Relaxed structures: WMoSe3Te

In WMoSe3Te, every Mo atom was replaced by Ti, Ta or Re. Each began in the structure of WMoSe3Te, and the atoms and the lattice relaxed within its symmetry.

WTaSe3Te (P3m1), relaxed in PBE+D3(BJ) (VASP):
{"group": "P3m1", "cell": {"a": 3.407, "c": 12.88}, "sites": [["Se", "1b", "1/3", "2/3", 0.8858], ["Se", "1c", "2/3", "1/3", 0.1157], ["Se", "1c", "2/3", "1/3", 0.3776], ["Ta", "1b", "1/3", "2/3", 0.2466], ["Te", "1b", "1/3", "2/3", 0.6141], ["W", "1c", "2/3", "1/3", 0.7602]]}
